Relaxed structures: Nb4AlSiC2

Films of Nb4AlSiC2 with (11-20) faces were cut to different thicknesses. Each has the bulk's composition, and bare surfaces. Indices refer to the conventional cell of the ordered crystal (P-6m2). The in-plane lattice was held at the bulk's, and all atoms relaxed.

Nb4AlSiC2 (P-6m2), relaxed in PBEsol:
{"group": "P-6m2", "cell": {"a": 3.138, "c": 13.12}, "sites": [["Al", "1a", 0, 0, 0], ["C", "2i", "2/3", "1/3", 0.2586], ["Nb", "2g", 0, 0, 0.3522], ["Nb", "2h", "1/3", "2/3", 0.1675], ["Si", "1d", "1/3", "2/3", 0.5]]}

The (11-20) surface of Nb4AlSiC2 (P-6m2), 4.7 Å film, relaxed in r2SCAN:
24
Lattice="13.1443 0 0 0 5.4796 0 0 0 16.1353" pbc="T T F"
Si 6.572 1.325 6.361
Nb 4.465 2.782 6.533
Nb 8.68 2.782 6.533
Nb 2.323 0.825 6.599
Nb 10.821 0.825 6.599
C 3.48 4.612 6.571
C 9.665 4.612 6.571
Al 0 2.502 6.673
Al 0 0.009 8.068
C 3.453 1.788 8.068
C 9.692 1.788 8.068
Si 6.572 3.339 8.068
Nb 2.205 3.674 8.068
Nb 10.939 3.674 8.068
Nb 4.828 5.476 8.068
Nb 8.316 5.476 8.068
Nb 2.323 0.825 9.536
Nb 10.821 0.825 9.536
Al 0 2.502 9.462
Nb 4.465 2.782 9.602
Nb 8.68 2.782 9.602
C 3.48 4.612 9.564
C 9.665 4.612 9.564
Si 6.572 1.325 9.774

The (11-20) surface of Nb4AlSiC2 (P-6m2), 4.7 Å film, relaxed in PBEsol:
24
Lattice="13.1197 0 0 0 5.4346 0 0 0 16.1353" pbc="T T F"
Si 6.56 1.261 6.396
Nb 4.482 2.762 6.546
Nb 8.638 2.762 6.546
Nb 2.31 0.818 6.617
Nb 10.81 0.818 6.617
C 3.467 4.569 6.574
C 9.652 4.569 6.574
Al 0 2.521 6.669
Nb 4.797 0.008 8.068
Nb 8.322 0.008 8.068
C 3.451 1.782 8.068
C 9.668 1.782 8.068
Si 6.56 3.341 8.068
Nb 2.217 3.636 8.068
Nb 10.903 3.636 8.068
Al 0 5.425 8.068
Nb 2.31 0.818 9.518
Nb 10.81 0.818 9.518
Al 0 2.521 9.466
Nb 4.482 2.762 9.59
Nb 8.638 2.762 9.59
C 3.467 4.569 9.562
C 9.652 4.569 9.562
Si 6.56 1.261 9.739

The (11-20) surface of Nb4AlSiC2 (P-6m2), 6.3 Å film, relaxed in r2SCAN:
32
Lattice="13.1443 0 0 0 5.4796 0 0 0 17.703" pbc="T T F"
Si 6.572 1.337 6.401
Nb 4.467 2.81 6.457
Nb 8.677 2.81 6.457
Nb 2.354 0.853 6.583
Nb 10.791 0.853 6.583
C 3.429 4.593 6.596
C 9.715 4.593 6.596
Al 0 2.406 7.102
Si 6.572 3.504 7.814
Al 0 5.303 7.813
Nb 4.787 0.028 8.036
Nb 8.357 0.028 8.036
C 3.527 1.861 8.062
C 9.618 1.861 8.062
Nb 2.265 3.672 8.161
Nb 10.879 3.672 8.161
Nb 2.265 0.933 9.542
Nb 10.879 0.933 9.542
C 3.527 4.601 9.641
C 9.618 4.601 9.641
Nb 4.787 2.767 9.667
Nb 8.357 2.767 9.667
Si 6.572 0.764 9.889
Al 0 2.563 9.89
Al 0 5.146 10.601
C 3.429 1.853 11.107
C 9.715 1.853 11.107
Nb 2.354 3.592 11.12
Nb 10.791 3.592 11.12
Nb 4.467 0.071 11.246
Nb 8.677 0.071 11.246
Si 6.572 4.077 11.302

The (11-20) surface of Nb4AlSiC2 (P-6m2), 6.3 Å film, relaxed in PBEsol:
32
Lattice="13.1197 0 0 0 5.4346 0 0 0 17.703" pbc="T T F"
Si 6.56 1.282 6.465
Nb 4.478 2.788 6.491
Nb 8.642 2.788 6.491
Nb 2.334 0.846 6.599
Nb 10.786 0.846 6.599
C 3.416 4.553 6.597
C 9.704 4.553 6.597
Al 0 2.428 7.028
Si 6.56 3.493 7.847
Al 0 5.288 7.849
Nb 4.748 0.025 8.05
Nb 8.372 0.025 8.05
C 3.5 1.837 8.067
C 9.62 1.837 8.067
Nb 2.257 3.632 8.148
Nb 10.863 3.632 8.148
Nb 2.257 0.915 9.555
Nb 10.863 0.915 9.555
C 3.5 4.554 9.636
C 9.62 4.554 9.636
Nb 4.748 2.743 9.653
Nb 8.372 2.743 9.653
Si 6.56 0.776 9.856
Al 0 2.571 9.854
Al 0 5.145 10.675
C 3.416 1.835 11.106
C 9.704 1.835 11.106
Nb 2.334 3.563 11.104
Nb 10.786 3.563 11.104
Nb 4.478 0.071 11.212
Nb 8.642 0.071 11.212
Si 6.56 3.999 11.238

The (11-20) surface of Nb4AlSiC2 (P-6m2), 7.8 Å film, relaxed in r2SCAN:
40
Lattice="13.1443 0 0 0 5.4796 0 0 0 19.2707" pbc="T T F"
Si 6.572 1.355 6.345
Nb 4.435 2.795 6.452
Nb 8.709 2.795 6.452
C 3.413 4.609 6.535
C 9.731 4.609 6.535
Nb 2.234 0.811 6.628
Nb 10.91 0.811 6.628
Al 0 2.547 6.841
Si 6.572 3.477 7.78
Nb 4.779 0.004 7.977
Nb 8.365 0.004 7.977
C 3.474 1.797 8.041
C 9.67 1.797 8.041
Nb 2.257 3.657 8.095
Nb 10.887 3.657 8.095
Al 0 5.439 8.143
Nb 2.31 0.903 9.635
Si 6.572 0.936 9.635
Nb 10.834 0.903 9.635
Al 0 2.716 9.635
Nb 4.682 2.738 9.635
Nb 8.462 2.738 9.635
C 3.548 4.598 9.635
C 9.596 4.598 9.635
Al 0 5.439 11.127
C 3.474 1.797 11.23
C 9.67 1.797 11.23
Nb 2.257 3.657 11.175
Nb 10.887 3.657 11.175
Nb 4.779 0.004 11.293
Nb 8.365 0.004 11.293
Si 6.572 3.477 11.49
Al 0 2.547 12.43
Nb 2.234 0.811 12.643
Nb 10.91 0.811 12.643
C 3.413 4.609 12.736
C 9.731 4.609 12.736
Nb 4.435 2.795 12.819
Nb 8.709 2.795 12.819
Si 6.572 1.355 12.925

The (11-20) surface of Nb4AlSiC2 (P-6m2), 7.8 Å film, relaxed in PBEsol:
40
Lattice="13.1197 0 0 0 5.4346 0 0 0 19.2707" pbc="T T F"
Si 6.56 1.291 6.442
Nb 4.459 2.78 6.5
Nb 8.66 2.78 6.5
C 3.404 4.567 6.549
C 9.716 4.567 6.549
Nb 2.218 0.799 6.648
Nb 10.902 0.799 6.648
Al 0 2.557 6.815
Si 6.56 3.475 7.83
Nb 4.734 0.005 8.008
Nb 8.386 0.005 8.008
C 3.451 1.786 8.047
C 9.668 1.786 8.047
Nb 2.247 3.624 8.098
Nb 10.873 3.624 8.098
Al 0 5.398 8.126
Nb 2.289 0.897 9.635
Si 6.56 0.924 9.635
Nb 10.831 0.897 9.635
Al 0 2.696 9.635
Nb 4.646 2.715 9.635
Nb 8.473 2.715 9.635
C 3.507 4.554 9.635
C 9.613 4.554 9.635
Al 0 5.398 11.145
C 3.451 1.786 11.224
C 9.668 1.786 11.224
Nb 2.247 3.624 11.172
Nb 10.873 3.624 11.172
Nb 4.734 0.005 11.262
Nb 8.386 0.005 11.262
Si 6.56 3.475 11.441
Al 0 2.557 12.456
Nb 2.218 0.799 12.623
Nb 10.902 0.799 12.623
C 3.404 4.567 12.722
C 9.716 4.567 12.722
Si 6.56 1.291 12.829
Nb 4.459 2.78 12.771
Nb 8.66 2.78 12.771
